Relaxed structures: Nb3Te

The amount of Li in Nb3Te was varied, by putting it in place of one Nb atom in cells of 32, 16 and 8 atoms. In each cell the atoms and the lattice relaxed.

Nb3Te (Pm-3n), relaxed in vdW-DF3-opt1 (Quantum ESPRESSO):
{"group": "Pm-3n", "cell": {"a": 5.254}, "sites": [["Nb", "6c", 0, 0.5, 0.25], ["Te", "2a", 0, 0, 0]]}

Nb3Te (Pm-3n), relaxed in revTPSS (VASP):
{"group": "Pm-3n", "cell": {"a": 5.256}, "sites": [["Nb", "6c", 0, 0.5, 0.25], ["Te", "2a", 0, 0, 0]]}

Li substituting for Nb in Nb3Te (Pm-3n), 4.17% Li, relaxed in r2SCAN (our DFT code):
{"group": "I-4m2", "cell": {"a": 10.538, "c": 10.509}, "sites": [["Li", "2d", 0, 0.5, 0.75], ["Nb", "2a", 0, 0, 0], ["Nb", "2b", 0, 0, 0.5], ["Nb", "2c", 0, 0.5, 0.25], ["Nb", "4e", 0, 0, 0.2498], ["Nb", "4f", 0, 0.5, 0.0014], ["Nb", "16j", 0.1241, 0.2494, 0.1241], ["Nb", "16j", 0.1255, 0.2479, 0.6222], ["Te", "8i", 0, 0.2505, 0.3727], ["Te", "8i", 0, 0.2564, 0.8703]]}

Li substituting for Nb in Nb3Te (Pm-3n), 4.17% Li, relaxed in PBEsol (our DFT code):
{"group": "I-4m2", "cell": {"a": 10.446, "c": 10.425}, "sites": [["Li", "2d", 0, 0.5, 0.75], ["Nb", "2a", 0, 0, 0], ["Nb", "2b", 0, 0, 0.5], ["Nb", "2c", 0, 0.5, 0.25], ["Nb", "4e", 0, 0, 0.2498], ["Nb", "4f", 0, 0.5, 0.0011], ["Nb", "16j", 0.1242, 0.2493, 0.1241], ["Nb", "16j", 0.1255, 0.2483, 0.6223], ["Te", "8i", 0, 0.2506, 0.3729], ["Te", "8i", 0, 0.2562, 0.8706]]}

Li substituting for Nb in Nb3Te (Pm-3n), 4.17% Li, relaxed in HSE06 (our DFT code):
{"group": "I-4m2", "cell": {"a": 10.474, "c": 10.425}, "sites": [["Li", "2d", 0, 0.5, 0.75], ["Nb", "2a", 0, 0, 0], ["Nb", "2b", 0, 0, 0.5], ["Nb", "2c", 0, 0.5, 0.25], ["Nb", "4e", 0, 0, 0.2496], ["Nb", "4f", 0, 0.5, 0.0009], ["Nb", "16j", 0.1239, 0.2498, 0.1238], ["Nb", "16j", 0.1258, 0.2483, 0.6228], ["Te", "8i", 0, 0.2503, 0.3728], ["Te", "8i", 0, 0.2566, 0.87]]}

Li substituting for Nb in Nb3Te (Pm-3n), 8.33% Li, relaxed in r2SCAN (our DFT code):
{"group": "I-42m", "cell": {"a": 7.45, "c": 10.487}, "sites": [["Li", "2a", 0, 0, 0], ["Nb", "2b", 0, 0, 0.5], ["Nb", "4e", 0, 0, 0.2539], ["Nb", "16j", 0.1231, 0.3725, 0.3712], ["Te", "8i", 0.2439, 0.2439, 0.1185]]}

Li substituting for Nb in Nb3Te (Pm-3n), 8.33% Li, relaxed in PBEsol (our DFT code):
{"group": "I-42m", "cell": {"a": 7.382, "c": 10.406}, "sites": [["Li", "2a", 0, 0, 0], ["Nb", "2b", 0, 0, 0.5], ["Nb", "4e", 0, 0, 0.2536], ["Nb", "16j", 0.1237, 0.3731, 0.3715], ["Te", "8i", 0.2442, 0.2442, 0.1191]]}

Li substituting for Nb in Nb3Te (Pm-3n), 8.33% Li, relaxed in HSE06 (our DFT code):
{"group": "I-42m", "cell": {"a": 7.407, "c": 10.398}, "sites": [["Li", "2a", 0, 0, 0], ["Nb", "2b", 0, 0, 0.5], ["Nb", "4e", 0, 0, 0.2533], ["Nb", "16j", 0.1233, 0.3726, 0.3715], ["Te", "8i", 0.2442, 0.2442, 0.1185]]}

Li substituting for Nb in Nb3Te (Pm-3n), 16.7% Li, relaxed in r2SCAN (our DFT code):
{"group": "P-4m2", "cell": {"a": 5.218, "c": 5.325}, "sites": [["Li", "1a", 0, 0, 0], ["Nb", "1d", 0, 0, 0.5], ["Nb", "4k", 0.2468, 0.5, 0.734], ["Te", "2g", 0, 0.5, 0.2273]]}

Li substituting for Nb in Nb3Te (Pm-3n), 16.7% Li, relaxed in PBEsol (our DFT code):
{"group": "P-4m2", "cell": {"a": 5.174, "c": 5.27}, "sites": [["Li", "1a", 0, 0, 0], ["Nb", "1d", 0, 0, 0.5], ["Nb", "4k", 0.2469, 0.5, 0.7366], ["Te", "2g", 0, 0.5, 0.2308]]}

Li substituting for Nb in Nb3Te (Pm-3n), 16.7% Li, relaxed in vdW-DF3-opt1 (Quantum ESPRESSO):
{"group": "P-4m2", "cell": {"a": 5.195, "c": 5.312}, "sites": [["Li", "1a", 0, 0, 0], ["Nb", "1d", 0, 0, 0.5], ["Nb", "4k", 0.2465, 0.5, 0.7354], ["Te", "2g", 0, 0.5, 0.2285]]}

Li substituting for Nb in Nb3Te (Pm-3n), 16.7% Li, relaxed in revTPSS (VASP):
{"group": "P-4m2", "cell": {"a": 5.22, "c": 5.259}, "sites": [["Li", "1a", 0, 0, 0], ["Nb", "1d", 0, 0, 0.5], ["Nb", "4k", 0.2479, 0.5, 0.7374], ["Te", "2g", 0, 0.5, 0.2317]]}

Li substituting for Nb in Nb3Te (Pm-3n), 16.7% Li, relaxed in HSE03 (our DFT code):
{"group": "P-4m2", "cell": {"a": 5.195, "c": 5.281}, "sites": [["Li", "1a", 0, 0, 0], ["Nb", "1d", 0, 0, 0.5], ["Nb", "4k", 0.2473, 0.5, 0.7348], ["Te", "2g", 0, 0.5, 0.2279]]}

Li substituting for Nb in Nb3Te (Pm-3n), 16.7% Li, relaxed in HSE06 (our DFT code):
{"group": "P-4m2", "cell": {"a": 5.192, "c": 5.271}, "sites": [["Li", "1a", 0, 0, 0], ["Nb", "1d", 0, 0, 0.5], ["Nb", "4k", 0.2477, 0.5, 0.7343], ["Te", "2g", 0, 0.5, 0.2272]]}
